Relaxed structures: Ga2Si2O7

Films of Ga2Si2O7 with (010) faces were cut to different thicknesses. Each has the bulk's composition, and bare surfaces. Indices refer to the conventional cell of the ordered crystal (P21/c). The in-plane lattice was held at the bulk's, and all atoms relaxed.

Ga2Si2O7 (P21/c), relaxed in r2SCAN+D3(BJ):
{"group": "P2_1/c", "cell": {"a": 4.728, "b": 9.391, "c": 5.491, "beta": 102.13}, "sites": [["Ga", "4e", 0.3497, 0.6811, 0.1445], ["O", "2a", 0, 0, 0], ["O", "4e", 0.1028, 0.7102, 0.8097], ["O", "4e", 0.2993, 0.01, 0.6477], ["O", "4e", 0.4042, 0.2016, 0.0042], ["Si", "4e", 0.1519, 0.1022, 0.8318]]}

The (010) surface of Ga2Si2O7 (P21/c), 4.7 Å film, relaxed in HSE06:
11
Lattice="5.5557 -0.0127 0 -1.0194 4.6295 0 0 0 16.9613" pbc="T T F"
O 1.789 0.514 6.597
O 4.358 2.897 6.634
Ga 2.816 1.959 7.201
Si -0.088 3.935 7.335
O 1.24 3.018 7.94
O 0 0 8.481
O 3.296 1.599 9.021
Si 4.625 0.682 9.626
Ga 1.72 2.658 9.76
O 0.179 1.72 10.327
O 2.748 4.103 10.364

The (010) surface of Ga2Si2O7 (P21/c), 4.7 Å film, relaxed in PBEsol:
11
Lattice="5.5338 0.0001 0 -1.0047 4.6426 0 0 0 16.9613" pbc="T T F"
O 1.786 0.52 6.574
O 4.348 2.911 6.614
Ga 2.81 1.968 7.196
Si -0.079 3.95 7.323
O 1.25 3.027 7.935
O 0 0 8.481
O 3.28 1.616 9.026
Si 4.608 0.693 9.638
Ga 1.719 2.674 9.765
O 0.181 1.732 10.348
O 2.743 4.123 10.388

The (010) surface of Ga2Si2O7 (P21/c), 4.7 Å film, relaxed in r2SCAN:
11
Lattice="5.5233 -0.0033 0 -1.0056 4.632 0 0 0 16.9613" pbc="T T F"
O 1.78 0.518 6.588
O 4.338 2.904 6.627
Ga 2.801 1.965 7.198
Si -0.081 3.939 7.33
O 1.242 3.021 7.94
O 0 0 8.481
O 3.276 1.607 9.022
Si 4.598 0.689 9.632
Ga 1.717 2.664 9.763
O 0.18 1.725 10.334
O 2.738 4.111 10.373

The (010) surface of Ga2Si2O7 (P21/c), 4.7 Å film, relaxed in r2SCAN+D3(BJ):
11
Lattice="5.4911 0.0021 0 -0.9953 4.6229 0 0 0 16.9613" pbc="T T F"
O 1.771 0.518 6.58
O 4.313 2.905 6.621
Ga 2.785 1.964 7.195
Si -0.077 3.933 7.325
O 1.239 3.017 7.941
O 0 0 8.481
O 3.257 1.608 9.021
Si 4.572 0.692 9.636
Ga 1.711 2.661 9.766
O 0.183 1.72 10.341
O 2.725 4.107 10.381

The (010) surface of Ga2Si2O7 (P21/c), 9.4 Å film, relaxed in HSE06:
22
Lattice="5.5557 -0.0127 0 -1.0194 4.6295 0 0 0 21.6736" pbc="T T F"
O 1.787 0.49 6.543
O 4.316 3.034 6.818
Ga 2.77 1.955 7.257
Si -0.01 3.967 7.412
O 1.254 3.003 8.15
O 0.391 0.116 8.702
O 3.385 1.125 8.714
Si 4.654 0.619 9.5
Ga 1.37 2.931 10.105
O -0.318 1.847 10.429
O 3.081 3.996 10.404
O 2.46 1.841 11.245
O 0.304 4.002 11.27
Ga 4.148 2.925 11.568
Si 1.876 0.625 12.173
O 3.169 0.11 12.971
O 0.607 1.132 12.96
O 4.031 2.997 13.524
Si 2.768 3.961 14.261
Ga -0.008 1.961 14.417
O 1.538 3.04 14.856
O 4.565 0.484 15.131

The (010) surface of Ga2Si2O7 (P21/c), 9.4 Å film, relaxed in PBEsol:
22
Lattice="5.5338 0.0001 0 -1.0047 4.6426 0 0 0 21.6736" pbc="T T F"
O 1.784 0.494 6.51
O 4.305 3.044 6.8
Ga 2.763 1.962 7.247
Si -0.001 3.982 7.394
O 1.267 3.013 8.135
O 0.396 0.125 8.693
O 3.336 1.135 8.732
Si 4.633 0.635 9.501
Ga 1.385 2.944 10.093
O -0.296 1.857 10.424
O 3.074 4.021 10.416
O 2.471 1.857 11.25
O 0.307 4.021 11.258
Ga 4.152 2.944 11.581
Si 1.866 0.635 12.172
O 0.569 1.135 12.942
O 3.163 0.125 12.98
O 4.034 3.013 13.539
Si 2.766 3.982 14.28
Ga -0.004 1.962 14.427
O 1.538 3.044 14.873
O 4.551 0.494 15.164

The (010) surface of Ga2Si2O7 (P21/c), 9.4 Å film, relaxed in r2SCAN:
22
Lattice="5.5233 -0.0033 0 -1.0056 4.632 0 0 0 21.6736" pbc="T T F"
O 1.78 0.491 6.528
O 4.294 3.038 6.814
Ga 2.754 1.959 7.251
Si -0.002 3.971 7.403
O 1.258 3.006 8.141
O 0.391 0.12 8.695
O 3.345 1.135 8.725
Si 4.625 0.629 9.5
Ga 1.378 2.935 10.098
O -0.304 1.85 10.421
O 3.071 4.008 10.408
O 2.458 1.849 11.253
O 0.309 4.01 11.266
Ga 4.139 2.933 11.576
Si 1.863 0.631 12.174
O 0.583 1.136 12.949
O 3.153 0.119 12.979
O 4.02 3.005 13.532
Si 2.759 3.969 14.271
Ga -0.008 1.961 14.423
O 1.533 3.039 14.86
O 4.541 0.49 15.145

The (010) surface of Ga2Si2O7 (P21/c), 9.4 Å film, relaxed in r2SCAN+D3(BJ):
22
Lattice="5.4911 0.0021 0 -0.9953 4.6229 0 0 0 21.6736" pbc="T T F"
O 1.773 0.489 6.52
O 4.273 3.03 6.806
Ga 2.74 1.955 7.247
Si 0.003 3.962 7.398
O 1.258 3.002 8.138
O 0.384 0.121 8.686
O 3.31 1.144 8.736
Si 4.595 0.635 9.502
Ga 1.38 2.93 10.092
O -0.292 1.848 10.416
O 3.056 4.007 10.413
O 2.453 1.85 11.257
O 0.31 4.006 11.261
Ga 4.126 2.931 11.582
Si 1.849 0.634 12.171
O 0.565 1.143 12.937
O 3.129 0.122 12.988
O 4.003 3.004 13.536
Si 2.748 3.963 14.276
Ga -0.005 1.954 14.427
O 1.528 3.029 14.867
O 4.519 0.49 15.153

The (010) surface of Ga2Si2O7 (P21/c), 14.1 Å film, relaxed in HSE06:
33
Lattice="5.5557 -0.0127 0 -1.0194 4.6295 0 0 0 26.386" pbc="T T F"
O 1.699 0.558 6.54
O 4.218 3.088 6.789
Ga 2.657 2.037 7.252
Si -0.121 4.034 7.394
O 1.136 3.086 8.152
O 0.229 0.201 8.643
O 3.252 1.282 8.762
Si 4.53 0.701 9.484
Ga 1.283 3.003 10.127
O -0.39 1.892 10.439
O 2.952 4.062 10.368
O 0.172 4.146 11.203
O 2.348 1.892 11.316
Ga 4.068 3 11.488
Si 1.693 0.694 12.234
O 0.529 1.337 13.12
O 2.778 -0.006 13.193
O 4.008 3.279 13.266
Si 2.843 3.923 14.152
Ga 0.468 1.616 14.898
O 2.188 2.725 15.07
O 4.365 0.471 15.183
O 4.926 2.725 15.947
O 1.584 0.555 16.018
Ga 3.253 1.614 16.259
Si 0.007 3.916 16.902
O 1.285 3.335 17.624
O 4.307 4.415 17.743
O 3.4 1.531 18.234
Si 4.657 0.583 18.992
Ga 1.879 2.58 19.134
O 0.319 1.529 19.597
O 2.837 4.059 19.845

The (010) surface of Ga2Si2O7 (P21/c), 14.1 Å film, relaxed in PBEsol:
33
Lattice="5.5338 0.0001 0 -1.0047 4.6426 0 0 0 26.386" pbc="T T F"
O 1.696 0.571 6.509
O 4.203 3.105 6.771
Ga 2.645 2.054 7.244
Si -0.118 4.06 7.376
O 1.142 3.109 8.138
O 0.219 0.231 8.622
O 3.192 1.317 8.792
Si 4.499 0.73 9.488
Ga 1.297 3.014 10.113
O -0.369 1.904 10.443
O 2.944 4.095 10.38
O 0.173 4.175 11.177
O 2.361 1.917 11.327
Ga 4.07 3.03 11.502
Si 1.682 0.705 12.226
O 0.488 1.344 13.097
O 2.767 0 13.193
O 4.041 3.299 13.288
Si 2.847 3.937 14.16
Ga 0.459 1.612 14.884
O 2.168 2.726 15.059
O 4.356 0.468 15.209
O 4.898 2.739 15.943
O 1.585 0.548 16.006
Ga 3.232 1.628 16.273
Si 0.03 3.913 16.898
O 1.337 3.326 17.594
O 4.31 4.411 17.764
O 3.387 1.533 18.248
Si 4.647 0.583 19.01
Ga 1.884 2.589 19.142
O 0.326 1.538 19.615
O 2.833 4.072 19.877

The (010) surface of Ga2Si2O7 (P21/c), 14.1 Å film, relaxed in r2SCAN:
33
Lattice="5.5233 -0.0033 0 -1.0056 4.632 0 0 0 26.386" pbc="T T F"
O 1.695 0.563 6.53
O 4.198 3.093 6.788
Ga 2.642 2.045 7.251
Si -0.113 4.043 7.388
O 1.141 3.095 8.147
O 0.225 0.215 8.633
O 3.208 1.299 8.782
Si 4.499 0.717 9.489
Ga 1.293 3.006 10.121
O -0.373 1.896 10.438
O 2.945 4.078 10.378
O 0.178 4.159 11.192
O 2.352 1.904 11.329
Ga 4.063 3.013 11.501
Si 1.682 0.701 12.229
O 0.502 1.339 13.104
O 2.762 -0.002 13.193
O 4.016 3.289 13.282
Si 2.835 3.928 14.157
Ga 0.455 1.616 14.885
O 2.166 2.724 15.057
O 4.339 0.47 15.194
O 4.891 2.732 15.948
O 1.573 0.551 16.008
Ga 3.225 1.623 16.265
Si 0.019 3.912 16.897
O 1.31 3.33 17.604
O 4.293 4.414 17.753
O 3.377 1.533 18.239
Si 4.63 0.586 18.998
Ga 1.876 2.584 19.135
O 0.32 1.536 19.598
O 2.823 4.066 19.856

The (010) surface of Ga2Si2O7 (P21/c), 14.1 Å film, relaxed in r2SCAN+D3(BJ):
33
Lattice="5.4911 0.0021 0 -0.9953 4.6229 0 0 0 26.386" pbc="T T F"
O 1.694 0.56 6.528
O 4.182 3.084 6.787
Ga 2.633 2.04 7.254
Si -0.104 4.034 7.388
O 1.144 3.092 8.15
O 0.218 0.218 8.625
O 3.177 1.31 8.801
Si 4.472 0.722 9.498
Ga 1.3 2.997 10.119
O -0.357 1.891 10.441
O 2.937 4.075 10.387
O 0.185 4.154 11.186
O 2.351 1.906 11.34
Ga 4.053 3.009 11.514
Si 1.672 0.702 12.226
O 0.483 1.337 13.092
O 2.746 0.001 13.193
O 4.012 3.288 13.294
Si 2.824 3.923 14.16
Ga 0.443 1.616 14.872
O 2.145 2.719 15.046
O 4.311 0.471 15.2
O 4.853 2.734 15.945
O 1.559 0.55 15.998
Ga 3.196 1.628 16.267
Si 0.024 3.903 16.888
O 1.319 3.315 17.585
O 4.278 4.407 17.761
O 3.352 1.533 18.236
Si 4.6 0.591 18.998
Ga 1.863 2.585 19.132
O 0.314 1.541 19.599
O 2.802 4.065 19.857
